Relaxed structures: La5FeAg2

The outermost plane of La on both faces of a (010) film of La5FeAg2 was replaced by Y, Ce or Nd. The film has 16 atoms in its cell. They relaxed, at the in-plane lattice that an earlier step gave it.

A (010) film of La5FeAg2, about 12 Å thick (on the ordered crystal's own axes), relaxed in PBEsol (VASP) (doubtful):
16
Lattice="4.0897 0 0 0 9.0539 0 0 0 23.8534" pbc="T T F"
La 0 7.715 6.607
Ag 2.045 5.307 7.029
La 2.045 1.689 7.709
Fe 0 0.106 8.568
La 0 4.339 9.149
La 2.045 7.491 9.564
La 0 1.258 11.098
Ag 2.045 3.782 11.26
Ag 2.045 8.309 12.594
La 0 5.785 12.756
La 2.045 2.964 14.29
La 0 8.866 14.705
Fe 0 4.633 15.286
La 2.045 6.216 16.145
Ag 2.045 0.78 16.824
La 0 3.188 17.246

A (010) film of La5FeAg2, about 12 Å thick (on the ordered crystal's own axes), relaxed in LDA (our DFT code):
16
Lattice="4.0897 0 0 0 9.0539 0 0 0 23.8534" pbc="T T F"
La 0 7.746 6.766
Ag 2.045 5.379 7.185
La 2.045 1.691 7.821
Fe 0 0.071 8.604
La 0 4.321 9.189
La 2.045 7.477 9.666
La 0 1.246 11.142
Ag 2.045 3.757 11.242
Ag 2.045 8.284 12.611
La 0 5.773 12.711
La 2.045 2.95 14.187
La 0 8.848 14.665
Fe 0 4.598 15.249
La 2.045 6.218 16.032
Ag 2.045 0.853 16.668
La 0 3.219 17.087

A (010) film of La5FeAg2, about 12 Å thick (on the ordered crystal's own axes), relaxed in r2SCAN (our DFT code):
16
Lattice="4.0897 0 0 0 9.0539 0 0 0 23.8534" pbc="T T F"
La 0 7.717 6.45
Ag 2.045 5.247 6.892
La 2.045 1.72 7.495
Fe 0 0.083 8.358
La 0 4.324 9.107
La 2.045 7.493 9.45
La 0 1.28 10.989
Ag 2.045 3.825 11.296
Ag 2.045 8.352 12.558
La 0 5.807 12.864
La 2.045 2.966 14.403
La 0 8.851 14.746
Fe 0 4.61 15.495
La 2.045 6.246 16.358
Ag 2.045 0.72 16.961
La 0 3.19 17.403

A (010) film of La5FeAg2, about 12 Å thick (on the ordered crystal's own axes), with Y for the outermost La, relaxed in PBEsol (VASP) (doubtful):
16
Lattice="4.0897 0 0 0 9.0539 0 0 0 23.6048" pbc="T T F"
Y 0 7.592 6.579
Ag 2.045 5.359 6.867
La 2.045 1.598 7.581
Fe 0 0.182 8.577
La 0 4.345 8.96
La 2.045 7.536 9.46
La 0 1.269 11.019
Ag 2.045 3.808 11.082
Ag 2.045 8.335 12.523
La 0 5.796 12.586
La 2.045 3.009 14.145
La 0 8.872 14.645
Fe 0 4.709 15.028
La 2.045 6.125 16.023
Ag 2.045 0.832 16.738
Y 0 3.065 17.025

A (010) film of La5FeAg2, about 12 Å thick (on the ordered crystal's own axes), with Y for the outermost La, relaxed in LDA (our DFT code):
16
Lattice="4.0897 0 0 0 9.0539 0 0 0 23.6048" pbc="T T F"
Y 0 7.648 6.774
Ag 2.045 5.506 7.071
La 2.045 1.602 7.737
Fe 0 0.26 8.794
La 0 4.289 8.999
La 2.045 7.484 9.617
La 0 1.179 11.03
Ag 2.045 3.72 11.044
La 0 5.706 12.575
Ag 2.045 8.247 12.561
La 2.045 2.957 13.988
La 0 8.816 14.606
Fe 0 4.787 14.811
La 2.045 6.129 15.867
Ag 2.045 0.979 16.533
Y 0 3.121 16.83

A (010) film of La5FeAg2, about 12 Å thick (on the ordered crystal's own axes), with Y for the outermost La, relaxed in r2SCAN (our DFT code):
16
Lattice="4.0897 0 0 0 9.0539 0 0 0 23.6048" pbc="T T F"
Y 0 7.484 6.351
Ag 2.045 5.215 6.672
La 2.045 1.572 7.341
Fe 0 0.159 8.347
La 0 4.345 8.871
La 2.045 7.621 9.289
La 0 1.364 10.949
Ag 2.045 3.928 11.097
Ag 2.045 8.455 12.508
La 0 5.891 12.655
La 2.045 3.094 14.316
La 0 8.872 14.734
Fe 0 4.686 15.258
La 2.045 6.099 16.263
Ag 2.045 0.688 16.933
Y 0 2.957 17.254

A (010) film of La5FeAg2, about 12 Å thick (on the ordered crystal's own axes), with Ce for the outermost La, relaxed in PBEsol (VASP) (doubtful):
16
Lattice="4.0897 0 0 0 9.0539 0 0 0 23.6048" pbc="T T F"
Ce 0 7.746 6.679
Ag 2.045 5.381 6.941
La 2.045 1.761 7.443
Fe 0 0.01 8.306
La 0 4.307 8.994
La 2.045 7.421 9.545
La 0 1.262 10.914
Ag 2.045 3.801 11.114
Ag 2.045 8.328 12.491
La 0 5.789 12.691
La 2.045 2.894 14.06
La 0 8.834 14.611
Fe 0 4.537 15.299
La 2.045 6.288 16.162
Ag 2.045 0.854 16.663
Ce 0 3.219 16.926

A (010) film of La5FeAg2, about 12 Å thick (on the ordered crystal's own axes), with Ce for the outermost La, relaxed in LDA (our DFT code):
16
Lattice="4.0897 0 0 0 9.0539 0 0 0 23.6048" pbc="T T F"
Ce 0 7.731 6.788
Ag 2.045 5.42 7.078
La 2.045 1.775 7.597
Fe 0 9.022 8.332
La 0 4.333 9.04
La 2.045 7.43 9.633
La 0 1.257 10.965
Ag 2.045 3.774 11.091
Ag 2.045 8.301 12.513
La 0 5.784 12.64
La 2.045 2.903 13.972
La 0 8.86 14.564
Fe 0 4.495 15.273
La 2.045 6.302 16.008
Ag 2.045 0.893 16.527
Ce 0 3.204 16.816

A (010) film of La5FeAg2, about 12 Å thick (on the ordered crystal's own axes), with Ce for the outermost La, relaxed in r2SCAN (our DFT code):
16
Lattice="4.0897 0 0 0 9.0539 0 0 0 23.6048" pbc="T T F"
Ce 0 7.827 6.58
Ag 2.045 5.376 6.817
La 2.045 1.822 7.133
Fe 0 0.005 8.14
La 0 4.213 8.87
La 2.045 7.382 9.536
La 0 1.238 10.836
Ag 2.045 3.824 11.088
Ag 2.045 8.351 12.517
La 0 5.765 12.768
La 2.045 2.855 14.069
La 0 8.74 14.735
Fe 0 4.532 15.464
La 2.045 6.349 16.472
Ag 2.045 0.849 16.788
Ce 0 3.3 17.025
